Computed properties of MgNbCuNi (F-43m)

This crystal was modelled from MgNbIrNi (F-43m) by replacing Ir by Cu.

Method
The geometry is from r2SCAN (our DFT code, 500 eV cutoff) under symmetry constraints. Values from PBEsol (our DFT code) follow a separate relaxation.

Computing times, on virtual CPUs of a shared AMD EPYC server
Method | k-points | One run
r2SCAN (our DFT code) | 10×10×10 | 27 s on 1 CPU
PBEsol (our DFT code) | 10×10×10 | 20 s on 1 CPU
rMS-RPBEl (VASP) | 10×10×10 | not given
LAK (VASP) | 10×10×10 | not given
HSE06 (our DFT code) | 8×8×8 | 54 s on 2 CPUs
HSEsol (our DFT code) | 8×8×8 | 54 s on 2 CPUs
RPA@r2SCAN (VASP) | n/a | not given
One run is the wall time to compute the 4-atom cell from scratch, at fixed geometry with those k-points, plus any analysis of its bands, orbitals and charges, which differs between methods. The RPA's time for a cell covers about twenty starts of its program, on the primitive cell and several k-meshes, which count as one run.

The properties listed below are for a state with no moment on Ni. The plasma energy is the unscreened one, from the bands' slopes on the Fermi surface, which was sampled on a fine grid of its own, and not on the k-mesh. It is not the plasmon's energy, which is shifted by transitions between bands. Among metals that have been measured, Drude fits to optical data mostly come within 10% of such values for simple and noble metals. They are up to about 40% lower for transition metals and their compounds, and lower still for strongly correlated ones. The resistivity is only the part that phonons cause in a perfect, ordered crystal, by the Boltzmann equation with harmonic phonons and no thermal expansion. In tests, half of 74 compounds measured 1.1 to 2 times r2SCAN's value, or 1.2 to 2.1 times PBEsol's, in part from their defects. A quarter measured more, carbides often several times as much, and a few about a third less than was computed.

Properties
Method | Formation energy (eV/atom) | Volume per atom (Å³) | Resistivity from phonons at 300 K (mean over directions), in μΩ cm | Drude plasma energy (mean over directions), in eV
r2SCAN | −0.039 | 14.27 | 51.1 | 2.57
PBEsol | −0.043 | 14.08 | 49.8 | 2.35

It has no band gap in r2SCAN, and the states at the Fermi level are mainly Nb d and Ni d. It has none in HSE06 or HSEsol either.

Stability
At 0 K, r2SCAN finds no imaginary vibration in a supercell of 256 atoms. The RPA's numerical error is about 5 meV per atom in a crystal with a clear gap and 15 in one without, or at times three times that, so it doesn't resolve smaller differences. Its formation energies count from magnetic elements whose own energies can be 0.1 to 0.2 eV per atom off. In RPA@r2SCAN (VASP), at the r2SCAN geometry, this crystal's formation energy from the elements is −0.044 eV/atom.

Structure
The crystal is cubic (F-43m). Its primitive cell in POSCAR format:
MgNbCuNi
1.0
0 3.056 3.056
3.056 0 3.056
3.056 3.056 0
Mg Ni Nb Cu
1 1 1 1
Direct
0 0 0
0.75 0.75 0.75
0.5 0.5 0.5
0.25 0.25 0.25